Relaxed structures: CuVO3

In CuVO3, one V atom in 8 was replaced by Ag, Cd or Te. All runs used one cell of 40 atoms, in which the atoms and the lattice relaxed.

CuVO3 (R-3), relaxed in r2SCAN+rVV10:
{"group": "R-3", "cell": {"a": 4.916, "c": 13.97}, "sites": [["Cu", "6c", 0, 0, 0.1416], ["O", "18f", 0.0084, 0.6386, 0.9233], ["V", "6c", 0, 0, 0.355]]}

Ag substituting for V in CuVO3 (R-3), 1 in 8, spin-polarized, relaxed in r2SCAN:
{"group": "R3", "cell": {"a": 10.0, "c": 13.985}, "sites": [["Ag", "3a", 0, 0, 0.5834], ["Cu", "3a", 0, 0, 0.137], ["Cu", "3a", 0, 0, 0.8432], ["Cu", "9b", 0.014, 0.5003, 0.8586], ["Cu", "9b", 0.1675, 0.8287, 0.4816], ["O", "9b", 0.0006, 0.3168, 0.0788], ["O", "9b", 0.0053, 0.8143, 0.0782], ["O", "9b", 0.0131, 0.841, 0.7522], ["O", "9b", 0.014, 0.6773, 0.5921], ["O", "9b", 0.0175, 0.1747, 0.9265], ["O", "9b", 0.0319, 0.226, 0.5839], ["O", "9b", 0.1666, 0.1508, 0.4117], ["O", "9b", 0.1668, 0.0272, 0.2592], ["V", "3a", 0, 0, 0.358], ["V", "9b", 0.007, 0.5123, 0.6454], ["V", "9b", 0.0139, 0.5051, 0.358]]}

Ag substituting for V in CuVO3 (R-3), 1 in 8, spin-polarized, relaxed in PBEsol (doubtful):
{"group": "R3", "cell": {"a": 9.954, "c": 13.924}, "sites": [["Ag", "3a", 0, 0, 0.587], ["Cu", "3a", 0, 0, 0.1401], ["Cu", "3a", 0, 0, 0.8409], ["Cu", "9b", 0.0136, 0.5012, 0.8603], ["Cu", "9b", 0.1655, 0.8286, 0.4791], ["O", "9b", 0.0019, 0.316, 0.0769], ["O", "9b", 0.0063, 0.8184, 0.0783], ["O", "9b", 0.0123, 0.6742, 0.5937], ["O", "9b", 0.0134, 0.1729, 0.9246], ["O", "9b", 0.0143, 0.8403, 0.7527], ["O", "9b", 0.0319, 0.2234, 0.5821], ["O", "9b", 0.165, 0.0228, 0.26], ["O", "9b", 0.1687, 0.1522, 0.4133], ["V", "3a", 0, 0, 0.3597], ["V", "9b", 0.008, 0.5093, 0.6461], ["V", "9b", 0.0108, 0.5049, 0.357]]}

Ag substituting for V in CuVO3 (R-3), 1 in 8, spin-polarized, relaxed in r2SCAN+rVV10:
{"group": "R3", "cell": {"a": 9.969, "c": 13.902}, "sites": [["Ag", "3a", 0, 0, 0.5832], ["Cu", "3a", 0, 0, 0.1376], ["Cu", "3a", 0, 0, 0.8432], ["Cu", "9b", 0.0137, 0.5016, 0.8585], ["Cu", "9b", 0.1686, 0.8297, 0.481], ["O", "9b", 0.0019, 0.3176, 0.0791], ["O", "9b", 0.0055, 0.8146, 0.0789], ["O", "9b", 0.013, 0.8413, 0.7521], ["O", "9b", 0.0147, 0.6779, 0.592], ["O", "9b", 0.016, 0.1738, 0.9268], ["O", "9b", 0.0302, 0.2253, 0.584], ["O", "9b", 0.1664, 0.027, 0.2586], ["O", "9b", 0.1671, 0.1515, 0.4117], ["V", "3a", 0, 0, 0.3577], ["V", "9b", 0.007, 0.5118, 0.6457], ["V", "9b", 0.0138, 0.5048, 0.3577]]}

Cd substituting for V in CuVO3 (R-3), 1 in 8, spin-polarized, relaxed in r2SCAN:
{"group": "R3", "cell": {"a": 10.017, "c": 13.944}, "sites": [["Cd", "3a", 0, 0, 0.6093], ["Cu", "3a", 0, 0, 0.14], ["Cu", "3a", 0, 0, 0.8449], ["Cu", "9b", 0.0128, 0.5012, 0.8598], ["Cu", "9b", 0.1639, 0.8259, 0.4782], ["O", "9b", 0.0058, 0.8176, 0.0776], ["O", "9b", 0.0124, 0.6704, 0.5924], ["O", "9b", 0.0126, 0.1745, 0.9254], ["O", "9b", 0.0134, 0.8411, 0.7472], ["O", "9b", 0.0185, 0.3514, 0.7434], ["O", "9b", 0.0353, 0.2219, 0.5805], ["O", "9b", 0.1647, 0.0218, 0.2605], ["O", "9b", 0.1682, 0.1485, 0.4148], ["V", "3a", 0, 0, 0.3597], ["V", "9b", 0.0055, 0.5023, 0.3567], ["V", "9b", 0.006, 0.507, 0.6455]]}

Cd substituting for V in CuVO3 (R-3), 1 in 8, spin-polarized, relaxed in PBEsol:
{"group": "R3", "cell": {"a": 9.969, "c": 13.876}, "sites": [["Cd", "3a", 0, 0, 0.6072], ["Cu", "3a", 0, 0, 0.1402], ["Cu", "3a", 0, 0, 0.844], ["Cu", "9b", 0.014, 0.5031, 0.8594], ["Cu", "9b", 0.1646, 0.8267, 0.4772], ["O", "9b", 0.0016, 0.3163, 0.0772], ["O", "9b", 0.006, 0.8188, 0.0784], ["O", "9b", 0.0113, 0.1733, 0.9257], ["O", "9b", 0.0119, 0.6713, 0.5927], ["O", "9b", 0.0144, 0.8416, 0.7483], ["O", "9b", 0.0328, 0.2214, 0.5804], ["O", "9b", 0.1639, 0.0213, 0.2602], ["O", "9b", 0.1689, 0.1502, 0.4146], ["V", "3a", 0, 0, 0.3592], ["V", "9b", 0.0054, 0.5014, 0.3561], ["V", "9b", 0.0059, 0.507, 0.6462]]}

Cd substituting for V in CuVO3 (R-3), 1 in 8, spin-polarized, relaxed in r2SCAN+rVV10:
{"group": "R3", "cell": {"a": 9.989, "c": 13.853}, "sites": [["Cd", "3a", 0, 0, 0.6086], ["Cu", "3a", 0, 0, 0.1402], ["Cu", "3a", 0, 0, 0.8445], ["Cu", "9b", 0.0126, 0.5022, 0.8597], ["Cu", "9b", 0.165, 0.8267, 0.4778], ["O", "9b", 0.0004, 0.3156, 0.0772], ["O", "9b", 0.0061, 0.8178, 0.0784], ["O", "9b", 0.0114, 0.1737, 0.9255], ["O", "9b", 0.0131, 0.8416, 0.7471], ["O", "9b", 0.0132, 0.6711, 0.5921], ["O", "9b", 0.0339, 0.2215, 0.5804], ["O", "9b", 0.1644, 0.0216, 0.2601], ["O", "9b", 0.1687, 0.149, 0.4151], ["V", "3a", 0, 0, 0.3594], ["V", "9b", 0.0053, 0.502, 0.3565], ["V", "9b", 0.006, 0.5068, 0.6458]]}

Te substituting for V in CuVO3 (R-3), 1 in 8, relaxed in r2SCAN:
{"group": "R3", "cell": {"a": 9.973, "c": 14.12}, "sites": [["Cu", "3a", 0, 0, 0.137], ["Cu", "3a", 0, 0, 0.8752], ["Cu", "9b", 0.0065, 0.5057, 0.8569], ["Cu", "9b", 0.165, 0.8314, 0.4729], ["O", "9b", 0.0045, 0.8189, 0.0746], ["O", "9b", 0.0055, 0.32, 0.0793], ["O", "9b", 0.0164, 0.6681, 0.5881], ["O", "9b", 0.0174, 0.8511, 0.7425], ["O", "9b", 0.0213, 0.1802, 0.5895], ["O", "9b", 0.1507, 0.4831, 0.5941], ["O", "9b", 0.1617, 0.0153, 0.2568], ["O", "9b", 0.1697, 0.1524, 0.4073], ["Te", "3a", 0, 0, 0.6553], ["V", "3a", 0, 0, 0.3521], ["V", "9b", 0.1621, 0.3451, 0.6861], ["V", "9b", 0.1629, 0.8233, 0.9788]]}

Te substituting for V in CuVO3 (R-3), 1 in 8, relaxed in PBEsol:
{"group": "R3", "cell": {"a": 9.968, "c": 13.98}, "sites": [["Cu", "3a", 0, 0, 0.1375], ["Cu", "3a", 0, 0, 0.8702], ["Cu", "9b", 0.0066, 0.5058, 0.8576], ["Cu", "9b", 0.1647, 0.8299, 0.4729], ["O", "9b", 0.0004, 0.6809, 0.923], ["O", "9b", 0.0011, 0.1798, 0.927], ["O", "9b", 0.0044, 0.3195, 0.0791], ["O", "9b", 0.0064, 0.8216, 0.076], ["O", "9b", 0.0178, 0.8455, 0.7439], ["O", "9b", 0.0289, 0.1943, 0.5849], ["O", "9b", 0.1613, 0.0141, 0.2572], ["O", "9b", 0.1706, 0.1513, 0.4091], ["Te", "3a", 0, 0, 0.6487], ["V", "3a", 0, 0, 0.3531], ["V", "9b", 0.1647, 0.3443, 0.6867], ["V", "9b", 0.1651, 0.8269, 0.9795]]}

Te substituting for V in CuVO3 (R-3), 1 in 8, relaxed in r2SCAN+rVV10:
{"group": "R3", "cell": {"a": 9.951, "c": 14.014}, "sites": [["Cu", "3a", 0, 0, 0.1373], ["Cu", "3a", 0, 0, 0.874], ["Cu", "9b", 0.0061, 0.5057, 0.857], ["Cu", "9b", 0.1655, 0.8314, 0.4729], ["O", "9b", 0.0051, 0.8197, 0.075], ["O", "9b", 0.0059, 0.3203, 0.0794], ["O", "9b", 0.0166, 0.6685, 0.5881], ["O", "9b", 0.0172, 0.8511, 0.7431], ["O", "9b", 0.0211, 0.1803, 0.5889], ["O", "9b", 0.1511, 0.4832, 0.5934], ["O", "9b", 0.1613, 0.0147, 0.2564], ["O", "9b", 0.17, 0.1528, 0.408], ["Te", "3a", 0, 0, 0.655], ["V", "3a", 0, 0, 0.3523], ["V", "9b", 0.1629, 0.3454, 0.686], ["V", "9b", 0.1636, 0.824, 0.979]]}
